Computed properties of AgCd2FeO4 (P2/m)

The starting structure is that of CdMnO2 (P2/c), with Mn replaced by equal parts of Ag and Fe in one ordered arrangement.

How was it computed?
The geometry is from PBEsol (VASP, 520 eV cutoff) under symmetry constraints. Single-point runs followed with SCAN (VASP). Values from the machine-learned potential MACE-MPA-0 follow a separate relaxation.

Computing times, on virtual CPUs of a shared server
Method | k-points | One run
PBEsol (VASP) | 7×13×9 | 4.5 min on 12 CPUs
SCAN (VASP) | 7×13×9 | 9.7 min on 16 CPUs
MACE-MPA-0 | n/a | under 1 s on 1 CPU
One run is the wall time to compute the 8-atom cell from scratch, at fixed geometry with those k-points, plus any analysis of its bands, orbitals and charges, which differs between methods.

A machine-learned potential finds that this structure, once disturbed, distorts and gains at least 84 meV per atom. The density of states is a broadened average over interpolated bands, and can be 20% or more from the value at the Fermi level itself. PBEsol often misses the gap of magnetic compounds like this one. The spins were started parallel, and another order may lie lower.

What does the calculation predict?
Formation energy (eV/atom): PBEsol gives −0.797
Spin moment per atom (μB): PBEsol gives 0.53, SCAN gives 0.61
Volume per atom (Å³): PBEsol gives 12.40, MACE-MPA-0 gives 13.35
Density of states at E_F (states/eV per atom): PBEsol gives 0.31, SCAN gives 0.14

It has no band gap in PBEsol, and the states at the Fermi level are mainly Fe d and O p.

What is known of its stability?
At 0 K, MACE-MPA-0 finds almost no stiffness against one strain.

Where are the atoms?
The crystal is monoclinic (P2/m). Its primitive cell in fractional coordinates:
a, b, c = 7.074, 3.115, 5.65 Å; α, β, γ = 90°, 127.18°, 90°
O 0.7887 0.25 0.6014
O 0.2057 0.75 0.8165
O 0.2113 0.25 0.3986
O 0.7943 0.75 0.1835
Fe 0 0.25 0.5
Ag 0.5 0.75 0.5
Cd 0 0.75 0
Cd 0.5 0.25 0